Relaxed structures from a DFT study of interstitial Cl in ZrO2 (Pca21)

They can include metastable forms and reference structures, such as a clean host or a free molecule. Learned potentials proposed many of the starting structures, and made any amorphous part.

A periodic cell (ClO64Zr32, charge +2, atomic moments summing to 0.9 μB), relaxed in r2SCAN:
97
Lattice="10.5722 0 0 5.2861 -10.1442 0 5.2861 0 -10.1948" pbc="T T T"
Zr 10.772 -8.981 -10.18
Zr 8.107 -1.248 -10.164
O 9.832 -0.286 -9.093
O 17.521 -10.106 -9.042
O 20.051 -9.988 -8.879
O 11.981 -5.278 -8.933
O 17.266 -5.278 -8.916
O 9.337 -4.874 -8.939
O 14.617 -4.874 -8.935
Cl 14.509 -8.813 -8.759
O 6.794 -0.207 -8.812
O 16.645 -7.805 -8.501
O 11.286 -2.898 -8.471
O 8.607 -7.254 -8.407
O 5.971 -2.915 -8.397
O 13.905 -2.2 -8.389
O 11.233 -7.926 -8.335
O 13.833 -7.157 -8.311
O 8.63 -2.25 -8.331
Zr 10.364 -6.206 -7.662
Zr 7.739 -3.899 -7.654
Zr 13.025 -3.897 -7.693
Zr 18.418 -8.966 -7.624
Zr 15.69 -6.119 -7.622
Zr 5.099 -1.255 -7.63
Zr 10.443 -1.448 -7.397
Zr 12.666 -8.953 -7.27
O 14.265 -10.101 -6.389
O 11.793 -5.281 -6.367
O 9.119 -4.899 -6.367
O 14.407 -4.855 -6.37
O 11.696 -0.128 -6.411
O 9.039 -9.991 -6.304
O 6.464 -5.242 -6.348
O 6.269 -0.147 -6.24
O 12.295 -2.776 -6.001
O 17.707 -7.916 -5.869
O 9.796 -7.288 -5.887
O 15.053 -7.325 -5.935
O 7.119 -2.847 -5.88
O 4.467 -2.247 -5.847
O 9.746 -2.303 -5.697
O 12.361 -7.939 -5.557
Zr 15.978 -8.946 -5.11
Zr 8.055 -6.277 -5.098
Zr 13.402 -6.227 -5.08
Zr 5.413 -3.874 -5.079
Zr 13.309 -1.224 -5.104
Zr 10.719 -3.986 -5.048
Zr 7.997 -1.237 -5.033
Zr 10.532 -8.9 -4.903
O 9.272 -10.048 -3.765
O 14.631 -9.986 -3.847
O 6.7 -5.279 -3.816
O 11.987 -5.299 -3.806
O 9.324 -4.927 -3.807
O 14.629 -4.923 -3.824
O 6.661 -0.187 -3.814
O 11.96 -0.213 -3.823
O 8.704 -7.381 -3.381
O 3.346 -2.271 -3.35
O 6.013 -7.974 -3.305
O 13.966 -7.294 -3.321
O 6.014 -2.884 -3.313
O 11.289 -2.915 -3.288
O 8.623 -2.178 -3.219
O 11.229 -8.05 -3.073
Zr 13.125 -9.008 -2.627
Zr 7.762 -3.891 -2.554
Zr 5.099 -1.235 -2.55
Zr 10.425 -1.2 -2.557
Zr 7.756 -9.006 -2.528
Zr 5.142 -6.296 -2.549
Zr 10.404 -6.266 -2.511
Zr 13.06 -3.909 -2.535
O 6.6 -0.293 -1.35
O 9.183 -9.962 -1.257
O 14.489 -9.941 -1.277
O 6.525 -5.272 -1.291
O 11.803 -5.268 -1.266
O 3.88 -4.92 -1.296
O 9.156 -4.877 -1.289
O 1.256 -0.223 -1.239
O 12.612 -7.938 -0.821
O 4.531 -2.268 -0.818
O 7.24 -7.943 -0.742
O 4.625 -7.267 -0.706
O 9.881 -7.223 -0.722
O 1.952 -2.909 -0.717
O 7.227 -2.908 -0.726
O 9.896 -2.194 -0.736
Zr 10.97 -8.969 -0.261
Zr 8.067 -6.216 -0.064
Zr 5.449 -3.904 -0.052
Zr 13.409 -6.234 -0.024
Zr 10.732 -3.892 -0.026
Zr 8.137 -1.193 -0.021

A periodic cell (ClO64Zr32, charge +2, atomic moments summing to 0.9 μB), relaxed in r2SCAN:
97
Lattice="10.5722 0 0 5.2861 -10.1442 0 5.2861 0 -10.1948" pbc="T T T"
Zr 8.087 -1.236 -10.19
Zr 10.603 -9.01 -10.147
Cl 13.552 -8.672 -9.882
O 14.698 -9.982 -8.895
O 19.88 -9.969 -8.903
O 17.312 -5.255 -8.931
O 12.01 -5.226 -8.927
O 9.372 -4.889 -8.929
O 14.663 -4.841 -8.923
O 12.003 -0.156 -8.931
O 6.621 -0.319 -8.848
O 16.534 -7.938 -8.401
O 8.633 -7.273 -8.393
O 11.282 -2.873 -8.387
O 8.64 -2.2 -8.388
O 13.901 -2.189 -8.357
O 11.243 -7.997 -8.347
O 5.994 -2.933 -8.34
O 13.831 -7.134 -8.18
Zr 10.402 -6.261 -7.653
Zr 18.333 -8.961 -7.631
Zr 15.763 -6.232 -7.636
Zr 7.785 -3.892 -7.642
Zr 13.043 -3.869 -7.619
Zr 5.098 -1.227 -7.645
Zr 10.425 -1.218 -7.621
Zr 12.91 -9.023 -7.47
O 9.123 -9.974 -6.375
O 6.526 -5.268 -6.37
O 11.795 -5.278 -6.377
O 9.157 -4.901 -6.374
O 14.45 -4.883 -6.384
O 11.768 -0.188 -6.375
O 14.402 -9.977 -6.339
O 6.453 -0.197 -6.312
O 7.208 -7.971 -5.806
O 12.472 -7.96 -5.757
O 9.852 -7.275 -5.841
O 15.154 -7.259 -5.831
O 7.228 -2.896 -5.807
O 12.484 -2.898 -5.828
O 4.566 -2.214 -5.815
O 9.858 -2.21 -5.825
Zr 10.686 -8.954 -5.063
Zr 15.996 -8.966 -5.107
Zr 8.097 -6.271 -5.103
Zr 13.395 -6.238 -5.107
Zr 5.452 -3.901 -5.114
Zr 10.724 -3.91 -5.098
Zr 8.091 -1.212 -5.065
Zr 13.376 -1.216 -5.127
O 9.329 -9.982 -3.854
O 14.65 -9.961 -3.8
O 6.7 -5.281 -3.834
O 11.999 -5.267 -3.835
O 9.34 -4.898 -3.829
O 14.634 -4.889 -3.838
O 6.705 -0.199 -3.81
O 11.981 -0.228 -3.847
O 6.024 -7.97 -3.261
O 8.668 -7.289 -3.287
O 13.947 -7.266 -3.289
O 6.004 -2.9 -3.284
O 11.28 -2.894 -3.264
O 3.363 -2.196 -3.291
O 8.659 -2.176 -3.25
O 11.275 -7.977 -3.232
Zr 7.778 -9.021 -2.703
Zr 13.074 -8.974 -2.581
Zr 5.131 -6.26 -2.578
Zr 10.447 -6.244 -2.555
Zr 7.76 -3.875 -2.61
Zr 13.071 -3.899 -2.589
Zr 5.139 -1.205 -2.571
Zr 10.431 -1.188 -2.523
O 9.172 -9.998 -1.381
O 14.415 -9.957 -1.258
O 6.567 -5.264 -1.293
O 11.855 -5.237 -1.288
O 3.911 -4.876 -1.29
O 9.226 -4.731 -1.311
O 6.524 -0.198 -1.28
O 1.229 -0.067 -1.261
O 1.948 -2.856 -0.761
O 12.551 -7.947 -0.737
O 7.258 -7.788 -0.713
O 4.63 -7.27 -0.733
O 9.942 -7.085 -0.707
O 7.236 -2.908 -0.731
O 4.585 -2.18 -0.726
O 9.914 -2.124 -0.663
Zr 10.862 -8.911 -0.054
Zr 13.412 -6.225 -0.014
Zr 8.175 -5.932 -0.036
Zr 5.448 -3.873 -0.021
Zr 10.797 -3.852 -0.014
Zr 8.069 -1.204 -0.004

A periodic cell (ClO64Zr32, charge +1), relaxed in r2SCAN:
97
Lattice="10.5722 0 0 5.2861 -10.1442 0 5.2861 0 -10.1948" pbc="T T T"
O 19.857 -9.854 -8.978
O 17.206 -5.235 -8.969
O 9.31 -4.867 -8.985
O 6.676 -0.141 -8.975
O 14.587 -9.929 -8.922
O 11.954 -5.22 -8.92
O 14.585 -4.829 -8.923
O 11.95 -0.154 -8.918
O 11.234 -7.951 -8.376
O 16.511 -7.925 -8.369
O 8.566 -7.192 -8.351
O 13.871 -7.211 -8.36
O 11.247 -2.85 -8.374
O 5.985 -2.837 -8.371
O 8.614 -2.183 -8.411
O 13.904 -2.127 -8.352
Zr 5.117 -1.051 -7.859
Zr 7.775 -3.931 -7.801
Zr 13.013 -8.93 -7.655
Zr 10.396 -6.22 -7.696
Zr 15.632 -6.224 -7.692
Zr 13.022 -3.838 -7.654
Zr 10.351 -1.156 -7.663
Zr 18.286 -8.896 -7.648
O 9.194 -4.863 -6.47
O 9.069 -9.964 -6.418
O 14.368 -9.922 -6.356
O 6.577 -5.337 -6.421
O 11.789 -5.231 -6.38
O 14.449 -4.842 -6.363
O 6.461 -0.17 -6.437
O 11.679 -0.114 -6.366
O 7.108 -2.829 -6.004
O 9.841 -7.251 -5.857
O 12.469 -7.949 -5.819
O 15.124 -7.177 -5.812
O 12.457 -2.815 -5.823
O 9.817 -2.138 -5.811
O 7.199 -7.963 -5.746
Cl 4.668 -2.124 -5.601
Zr 10.67 -8.968 -5.139
Zr 15.932 -8.871 -5.086
Zr 8.144 -6.234 -5.135
Zr 13.308 -6.232 -5.111
Zr 10.684 -3.875 -5.116
Zr 13.107 -1.035 -5.065
Zr 5.562 -4.262 -4.966
Zr 8.112 -1.139 -5.031
O 7.774 -3.566 -4.91
O 9.239 -9.914 -3.853
O 6.612 -0.213 -3.858
O 14.552 -9.926 -3.84
O 11.962 -5.219 -3.836
O 9.356 -4.916 -3.813
O 14.594 -4.919 -3.808
O 11.861 -0.127 -3.79
O 6.633 -5.491 -3.739
O 11.221 -7.96 -3.309
O 13.855 -7.26 -3.27
O 8.615 -7.247 -3.274
O 11.185 -2.846 -3.278
O 5.883 -8.004 -3.189
O 5.883 -2.984 -3.177
O 3.207 -2.103 -3.205
O 8.552 -2.027 -3.056
Zr 12.973 -8.961 -2.578
Zr 7.726 -8.9 -2.55
Zr 12.993 -3.852 -2.552
Zr 7.715 -3.841 -2.56
Zr 5.036 -1.185 -2.589
Zr 5.048 -6.292 -2.482
Zr 10.387 -6.259 -2.544
Zr 10.359 -1.141 -2.504
O 9.123 -9.915 -1.289
O 14.397 -9.883 -1.288
O 6.464 -5.217 -1.262
O 11.738 -5.225 -1.289
O 3.795 -4.863 -1.288
O 9.108 -4.83 -1.282
O 1.207 -0.157 -1.273
O 6.448 -0.179 -1.296
O 12.441 -7.936 -0.755
O 7.178 -7.893 -0.734
O 4.522 -7.209 -0.663
O 9.819 -7.222 -0.707
O 1.889 -2.87 -0.715
O 7.206 -2.864 -0.698
O 4.54 -2.151 -0.74
O 9.865 -2.082 -0.621
Zr 5.425 -8.913 -0.048
Zr 10.685 -8.943 -0.015
Zr 8.051 -6.194 -0.018
Zr 13.305 -6.244 -0.037
Zr 5.421 -3.844 -0.033
Zr 10.675 -3.845 -0.023
Zr 2.782 -1.161 -0.046
Zr 8.029 -1.131 -0.032

A periodic cell (ClO64Zr32, atomic moments summing to 0.9 μB), relaxed in r2SCAN:
97
Lattice="10.5722 0 0 5.2861 -10.1442 0 5.2861 0 -10.1948" pbc="T T T"
Zr 13.331 -6.251 -10.152
Zr 15.967 -3.84 -10.184
Zr 18.601 -6.315 -10.084
O 17.836 -8.227 -9.826
O 14.569 -9.974 -8.962
O 19.931 -9.973 -8.929
O 11.916 -5.254 -8.897
O 9.281 -4.876 -8.886
O 14.502 -4.735 -8.891
O 11.908 -0.319 -8.9
O 6.67 -0.196 -8.926
O 17.161 -5.309 -8.846
O 11.224 -7.966 -8.346
O 13.828 -7.125 -8.269
O 5.956 -2.932 -8.31
O 11.192 -2.916 -8.328
O 8.584 -2.178 -8.325
O 13.879 -2.13 -8.314
O 8.593 -7.171 -8.11
Cl 16.192 -8.179 -7.837
Zr 18.477 -9.033 -7.666
Zr 13.007 -8.935 -7.658
Zr 10.395 -6.229 -7.594
Zr 7.761 -3.903 -7.608
Zr 12.94 -3.815 -7.637
Zr 5.136 -1.215 -7.637
Zr 10.381 -1.188 -7.619
Zr 15.528 -5.892 -7.525
O 9.187 -9.975 -6.388
O 14.429 -9.943 -6.384
O 6.53 -0.192 -6.405
O 11.84 -0.214 -6.354
O 6.479 -5.21 -6.294
O 11.77 -5.24 -6.317
O 9.134 -4.861 -6.303
O 14.378 -4.742 -6.3
O 12.521 -7.965 -5.837
O 9.895 -7.24 -5.767
O 7.217 -2.876 -5.789
O 12.478 -2.873 -5.778
O 4.6 -2.15 -5.758
O 9.87 -2.189 -5.791
O 7.318 -8.022 -5.65
O 15.163 -7.091 -5.684
Zr 10.728 -8.974 -5.143
Zr 16.038 -8.892 -5.112
Zr 13.355 -6.254 -5.064
Zr 8.106 -1.19 -5.126
Zr 13.353 -1.181 -5.089
Zr 8.129 -6.272 -5.018
Zr 10.712 -3.898 -5.024
Zr 5.455 -3.835 -4.993
O 14.648 -9.965 -3.865
O 6.684 -0.241 -3.869
O 9.324 -9.955 -3.843
O 6.731 -5.255 -3.763
O 14.632 -4.867 -3.766
O 11.965 -0.182 -3.82
O 12.022 -5.274 -3.738
O 9.398 -4.916 -3.74
O 11.242 -8.005 -3.414
O 13.988 -7.316 -3.369
O 8.631 -2.199 -3.262
O 5.988 -7.953 -3.22
O 8.667 -7.25 -3.16
O 5.997 -2.896 -3.194
O 11.279 -2.865 -3.235
O 3.34 -2.185 -3.248
Zr 13.067 -8.999 -2.692
Zr 7.748 -8.952 -2.576
Zr 5.092 -1.185 -2.579
Zr 10.396 -1.167 -2.568
Zr 5.087 -6.249 -2.524
Zr 7.8 -3.911 -2.497
Zr 13.043 -3.887 -2.491
Zr 10.52 -6.353 -2.428
O 12.433 -7.419 -1.474
O 9.131 -9.97 -1.314
O 14.401 -9.915 -1.3
O 1.203 -0.183 -1.28
O 6.52 -0.133 -1.327
O 6.479 -5.263 -1.238
O 11.727 -5.109 -1.206
O 3.838 -4.889 -1.239
O 9.126 -4.927 -1.208
O 7.225 -7.967 -0.678
O 4.537 -7.253 -0.654
O 1.908 -2.851 -0.665
O 7.207 -2.885 -0.666
O 4.573 -2.163 -0.707
O 9.83 -2.156 -0.717
O 9.896 -7.296 -0.578
Zr 10.676 -9.092 -0.049
Zr 5.44 -8.958 -0.023
Zr 5.39 -3.904 -0.001
Zr 2.77 -1.174 -0.003
Zr 8.058 -1.161 -0.016

A periodic cell (ClO64Zr32, charge -1), relaxed in r2SCAN:
97
Lattice="10.5722 0 0 5.2861 -10.1442 0 5.2861 0 -10.1948" pbc="T T T"
Zr 13.301 -1.284 -10.177
Zr 10.442 -8.921 -10.125
Zr 18.796 -6.305 -10.112
Zr 13.544 -5.908 -10.148
O 10.196 -6.864 -9.711
O 14.591 -9.929 -8.971
O 17.322 -5.279 -8.96
O 6.625 -0.239 -8.985
O 19.788 -9.939 -8.897
O 12.06 -5.166 -8.926
O 14.714 -4.774 -8.922
O 9.307 -4.721 -8.884
O 11.929 -0.215 -8.941
O 6.033 -2.903 -8.358
O 11.306 -2.846 -8.413
O 8.604 -2.127 -8.369
O 16.497 -8.029 -8.324
O 13.884 -7.147 -8.288
O 13.922 -2.155 -8.314
O 11.18 -8.224 -8.012
O 8.437 -7.165 -8.049
Zr 13.047 -8.963 -7.672
Zr 10.385 -6.337 -7.689
Zr 15.741 -6.273 -7.676
Zr 5.16 -1.177 -7.684
Zr 10.383 -1.19 -7.692
Zr 18.282 -8.999 -7.612
Zr 7.797 -3.887 -7.646
Zr 13.053 -3.845 -7.615
O 9.198 -9.983 -6.386
O 14.452 -9.966 -6.373
O 6.545 -5.287 -6.404
O 11.796 -5.276 -6.427
O 9.178 -4.924 -6.367
O 14.487 -4.868 -6.417
O 6.573 -0.276 -6.375
O 11.801 -0.237 -6.403
O 15.235 -7.252 -5.866
O 4.625 -2.221 -5.851
O 9.893 -2.226 -5.852
O 12.581 -8.019 -5.804
O 7.274 -2.926 -5.775
O 12.523 -2.934 -5.794
O 7.271 -8.079 -5.736
O 9.935 -7.268 -5.703
Zr 13.395 -6.257 -5.229
Zr 13.438 -1.24 -5.157
Zr 10.836 -8.992 -5.128
Zr 16.013 -8.995 -5.127
Zr 8.137 -6.334 -5.133
Zr 5.492 -3.92 -5.144
Zr 10.725 -3.941 -5.115
Zr 8.127 -1.197 -5.084
O 9.407 -10.01 -3.883
O 6.728 -5.31 -3.881
O 12.021 -5.3 -3.883
O 14.653 -4.893 -3.876
O 12.011 -0.306 -3.905
O 14.711 -9.991 -3.777
O 9.361 -4.952 -3.839
O 6.774 -0.212 -3.813
O 13.937 -7.278 -3.549
O 6.119 -7.986 -3.375
O 6.021 -2.933 -3.281
O 8.68 -2.255 -3.286
O 3.388 -2.216 -3.299
O 11.353 -8.006 -3.182
O 8.691 -7.322 -3.234
O 11.296 -2.964 -3.244
Zr 7.818 -9.112 -2.776
Zr 5.11 -6.337 -2.686
Zr 10.471 -6.295 -2.569
Zr 7.778 -3.945 -2.629
Zr 13.097 -3.949 -2.609
Zr 5.189 -1.21 -2.562
Zr 13.216 -8.876 -2.465
Zr 10.433 -1.251 -2.509
O 14.881 -7.828 -1.482
O 9.168 -9.994 -1.353
O 1.21 -0.154 -1.353
O 6.596 -5.362 -1.324
O 11.899 -5.298 -1.325
O 3.956 -5.003 -1.314
O 9.285 -4.776 -1.325
O 6.496 -0.198 -1.269
O 9.065 -0.038 -1.236
O 7.25 -2.984 -0.754
O 2.006 -2.887 -0.777
O 9.932 -7.164 -0.655
O 4.614 -2.228 -0.728
O 12.551 -8.004 -0.55
O 9.918 -2.209 -0.63
Cl 7.388 -8.072 -0.477
Zr 10.875 -3.887 -0.051
Zr 10.741 -8.964 -0.024
Zr 5.448 -3.97 -0.04
Zr 2.795 -1.164 -0.038

A periodic cell (ClO64Zr32, charge -1), relaxed in r2SCAN:
97
Lattice="10.5722 0 0 5.2861 -10.1442 0 5.2861 0 -10.1948" pbc="T T T"
Zr 10.723 -8.991 -10.193
Zr 15.992 -8.979 -10.173
Zr 16.006 -3.888 -10.158
Zr 13.364 -1.181 -10.185
Zr 18.64 -6.282 -10.134
Zr 13.333 -6.239 -10.149
Zr 10.59 -3.754 -10.075
O 8.976 -2.64 -9.043
O 6.699 -0.228 -8.953
O 14.597 -10.036 -8.917
O 19.922 -9.969 -8.896
O 11.997 -5.245 -8.858
O 17.31 -5.229 -8.889
O 9.387 -5.039 -8.878
O 14.653 -4.894 -8.861
O 11.982 -0.184 -8.937
O 11.284 -7.989 -8.356
O 16.54 -7.953 -8.343
O 8.627 -7.312 -8.318
O 13.911 -7.285 -8.324
O 6.07 -2.872 -8.326
O 13.939 -2.194 -8.318
O 11.268 -2.896 -8.162
Zr 7.905 -3.784 -7.753
Zr 13.034 -9.012 -7.674
Zr 18.317 -9.008 -7.655
Zr 10.437 -6.292 -7.605
Zr 15.701 -6.259 -7.598
Zr 13.045 -3.894 -7.612
Zr 5.146 -1.182 -7.64
Zr 10.257 -1.24 -7.517
O 8.289 -1.692 -7.078
O 9.138 -9.968 -6.365
O 9.193 -4.84 -6.386
O 11.789 -0.191 -6.382
O 14.549 -9.68 -6.327
O 11.787 -5.282 -6.314
O 6.451 -5.234 -6.329
O 14.367 -4.911 -6.316
O 6.458 -0.105 -6.345
O 12.484 -7.955 -5.805
O 7.23 -7.923 -5.802
O 9.832 -7.219 -5.771
O 4.662 -2.218 -5.793
O 15.172 -7.161 -5.699
O 12.561 -2.933 -5.74
O 10.06 -2.007 -5.43
Cl 7.485 -3.173 -5.252
Zr 10.684 -8.919 -5.08
Zr 16.081 -8.896 -5.076
Zr 8.054 -6.186 -5.086
Zr 13.349 -1.176 -5.108
Zr 8.211 -0.887 -5.087
Zr 13.314 -6.3 -5.045
Zr 5.215 -4.012 -4.994
Zr 10.756 -3.88 -5.034
O 9.312 -9.934 -3.838
O 14.648 -9.862 -3.773
O 11.946 -5.255 -3.773
O 9.305 -4.861 -3.778
O 11.996 -0.171 -3.826
O 6.7 -0.14 -3.831
O 6.604 -5.345 -3.743
O 14.537 -4.924 -3.715
O 8.6 -7.238 -3.266
O 3.303 -2.193 -3.32
O 5.965 -7.959 -3.192
O 11.243 -7.933 -3.241
O 13.869 -7.253 -3.19
O 5.868 -2.956 -3.16
O 11.232 -2.929 -3.168
O 8.545 -2.064 -3.01
Zr 5.12 -1.161 -2.624
Zr 7.742 -8.936 -2.546
Zr 13.022 -8.948 -2.491
Zr 10.358 -6.239 -2.51
Zr 7.664 -3.866 -2.483
Zr 13.013 -3.873 -2.492
Zr 10.376 -1.203 -2.537
Zr 5.099 -6.263 -2.448
O 9.144 -9.919 -1.29
O 1.206 -0.177 -1.292
O 6.475 -0.183 -1.279
O 14.425 -9.937 -1.237
O 11.743 -5.266 -1.226
O 6.44 -5.231 -1.193
O 3.793 -4.875 -1.181
O 9.091 -4.863 -1.222
O 4.571 -2.16 -0.944
O 12.429 -2.848 -0.761
O 12.471 -7.974 -0.672
O 7.202 -7.946 -0.693
O 4.551 -7.284 -0.668
O 9.832 -7.257 -0.69
O 7.155 -2.886 -0.589
O 9.869 -2.164 -0.631
Zr 2.831 -1.181 -0.094

A periodic cell (ClO64Zr32, charge -2, atomic moments summing to 0.7 μB), relaxed in r2SCAN:
97
Lattice="10.5722 0 0 5.2861 -10.1442 0 5.2861 0 -10.1948" pbc="T T T"
Zr 15.943 -3.837 -10.167
Zr 16.136 -8.924 -10.066
Zr 8.416 -6.425 -9.761
O 18.221 -8.41 -9.634
O 14.671 -9.944 -8.96
O 17.286 -5.3 -8.986
O 19.996 -10.074 -8.933
O 12.002 -5.274 -8.945
O 14.619 -4.9 -8.927
O 11.931 -0.396 -8.883
O 6.744 -0.22 -8.947
O 9.388 -4.792 -8.796
O 11.232 -8.031 -8.374
O 13.971 -2.255 -8.438
O 13.869 -7.236 -8.339
O 6.023 -2.912 -8.337
O 11.281 -2.941 -8.35
O 8.634 -2.169 -8.336
O 16.385 -8.081 -8.093
Zr 13.068 -8.985 -7.688
O 8.543 -7.051 -7.73
Zr 15.693 -6.238 -7.668
Zr 7.777 -3.925 -7.666
Zr 13.057 -3.898 -7.687
Zr 10.419 -1.216 -7.659
Zr 18.299 -8.977 -7.643
Zr 10.476 -6.292 -7.558
Zr 5.145 -1.227 -7.644
O 9.156 -9.982 -6.399
O 14.444 -9.967 -6.409
O 6.534 -5.286 -6.393
O 11.867 -5.247 -6.373
O 14.475 -4.867 -6.376
O 6.547 -0.237 -6.417
O 11.795 -0.197 -6.362
O 9.2 -4.825 -6.311
O 12.514 -7.977 -5.899
O 12.534 -2.877 -5.87
O 15.196 -7.214 -5.849
O 7.216 -2.941 -5.815
O 4.593 -2.205 -5.802
O 9.895 -2.208 -5.819
O 7.255 -8.034 -5.665
O 9.968 -7.206 -5.633
Zr 10.734 -9.004 -5.156
Zr 8.13 -6.275 -5.153
Zr 8.129 -1.264 -5.188
Zr 16.025 -8.921 -5.12
Zr 13.403 -6.283 -5.144
Zr 5.447 -3.928 -5.088
Zr 10.778 -3.921 -5.103
Zr 13.368 -1.202 -5.093
O 14.668 -10.064 -3.911
O 6.7 -0.322 -3.901
O 9.353 -9.994 -3.849
O 6.717 -5.299 -3.846
O 12.028 -5.311 -3.841
O 9.364 -4.872 -3.804
O 14.626 -4.933 -3.793
O 12.004 -0.195 -3.832
O 14.065 -7.467 -3.548
O 11.247 -8.09 -3.411
O 11.344 -2.836 -3.379
O 5.962 -2.927 -3.256
O 8.633 -2.223 -3.298
O 6.003 -7.997 -3.236
O 8.618 -7.257 -3.225
O 3.353 -2.203 -3.242
Zr 13.108 -9.131 -2.801
Zr 7.784 -8.989 -2.573
Zr 5.102 -6.303 -2.555
Zr 10.37 -6.278 -2.581
Zr 7.751 -3.915 -2.561
Zr 10.437 -1.226 -2.604
Zr 13.042 -3.923 -2.471
Zr 5.115 -1.19 -2.547
Cl 12.477 -7.115 -1.51
O 11.416 -4.817 -1.5
O 14.436 -9.947 -1.361
O 9.168 -9.977 -1.309
O 6.442 -5.272 -1.288
O 8.99 -4.962 -1.263
O 1.23 -0.233 -1.303
O 6.553 -0.044 -1.308
O 3.832 -4.918 -1.181
O 4.652 -7.351 -0.794
O 9.844 -2.177 -0.788
O 7.252 -8.026 -0.711
O 1.967 -2.848 -0.669
O 7.207 -2.843 -0.743
O 4.616 -2.18 -0.718
O 9.891 -7.28 -0.627
Zr 5.461 -9.037 -0.032
Zr 8.05 -6.307 -0.003
Zr 5.448 -3.904 -0.007
Zr 2.838 -1.169 -0.024
Zr 8.09 -1.125 -0.026

A periodic cell (ClO64Zr32, charge -3, atomic moments summing to 1.4 μB), relaxed in r2SCAN:
97
Lattice="10.5722 0 0 5.2861 -10.1442 0 5.2861 0 -10.1948" pbc="T T T"
Zr 18.637 -6.287 -10.147
Zr 10.59 -3.78 -10.106
O 17.09 -5.457 -9.082
O 9.015 -2.625 -9.066
O 14.541 -10.032 -8.961
O 19.795 -9.868 -8.966
O 14.555 -4.89 -8.998
O 6.613 -0.299 -8.959
O 11.911 -0.237 -8.973
O 11.967 -5.298 -8.937
O 9.386 -5.054 -8.872
O 11.27 -8.044 -8.395
O 13.89 -7.294 -8.363
O 16.471 -8.03 -8.347
O 8.592 -7.293 -8.304
O 11.372 -2.906 -8.336
O 13.911 -2.117 -8.335
Cl 5.948 -3.04 -8.173
Zr 13.053 -9.076 -7.665
Zr 18.213 -8.987 -7.702
Zr 15.697 -6.239 -7.699
Zr 13.058 -3.906 -7.705
Zr 10.464 -6.333 -7.647
Zr 4.989 -0.898 -7.599
Zr 10.245 -1.296 -7.54
Zr 8.208 -3.641 -7.429
O 8.237 -1.575 -7.133
O 9.09 -9.857 -6.368
O 6.61 -5.287 -6.436
O 11.879 -5.282 -6.421
O 14.503 -4.848 -6.423
O 11.784 -0.225 -6.4
O 14.519 -9.717 -6.308
O 9.313 -4.931 -6.302
O 6.43 -0.069 -6.334
O 7.209 -7.976 -5.812
O 12.499 -7.908 -5.837
O 9.874 -7.244 -5.79
O 15.215 -7.166 -5.764
O 12.557 -2.93 -5.817
O 4.627 -2.104 -5.77
O 7.365 -3.09 -5.424
O 10.049 -2.024 -5.403
Zr 8.063 -6.244 -5.151
Zr 16.024 -8.95 -5.106
Zr 10.728 -8.907 -5.067
Zr 13.416 -6.252 -5.149
Zr 5.488 -3.9 -5.144
Zr 10.788 -3.903 -5.093
Zr 8.133 -1.173 -5.1
Zr 13.342 -1.188 -5.145
O 9.31 -9.935 -3.864
O 11.984 -5.28 -3.887
O 14.615 -9.94 -3.788
O 6.651 -5.338 -3.831
O 9.305 -4.886 -3.827
O 14.634 -4.871 -3.833
O 6.71 -0.173 -3.839
O 11.97 -0.204 -3.845
O 8.604 -7.292 -3.312
O 13.882 -7.259 -3.27
O 5.926 -2.935 -3.269
O 3.28 -2.174 -3.346
O 5.958 -7.979 -3.228
O 11.269 -7.982 -3.239
O 11.252 -2.984 -3.196
O 8.561 -2.153 -3.116
Zr 5.111 -1.178 -2.673
Zr 7.725 -8.981 -2.584
Zr 10.352 -6.29 -2.615
Zr 7.673 -3.902 -2.589
Zr 13.071 -3.903 -2.581
Zr 10.369 -1.25 -2.581
Zr 13.062 -8.979 -2.528
Zr 5.09 -6.257 -2.535
O 11.8 -5.364 -1.405
O 9.138 -9.962 -1.326
O 14.42 -10.02 -1.273
O 6.458 -5.285 -1.275
O 9.099 -4.944 -1.335
O 1.189 -0.222 -1.328
O 6.47 -0.219 -1.317
O 3.808 -4.912 -1.239
O 4.548 -2.229 -1.031
O 9.835 -7.286 -0.751
O 12.418 -2.929 -0.803
O 7.202 -8.002 -0.735
O 12.49 -8.026 -0.666
O 4.544 -7.328 -0.739
O 7.158 -2.928 -0.693
O 9.836 -2.253 -0.69
Zr 10.695 -4.065 -0.22
Zr 2.828 -1.244 -0.115
Zr 5.438 -9.015 -0.048
Zr 10.691 -9.017 -0.023
Zr 8.025 -6.282 -0.016
Zr 8.045 -1.235 -0.014
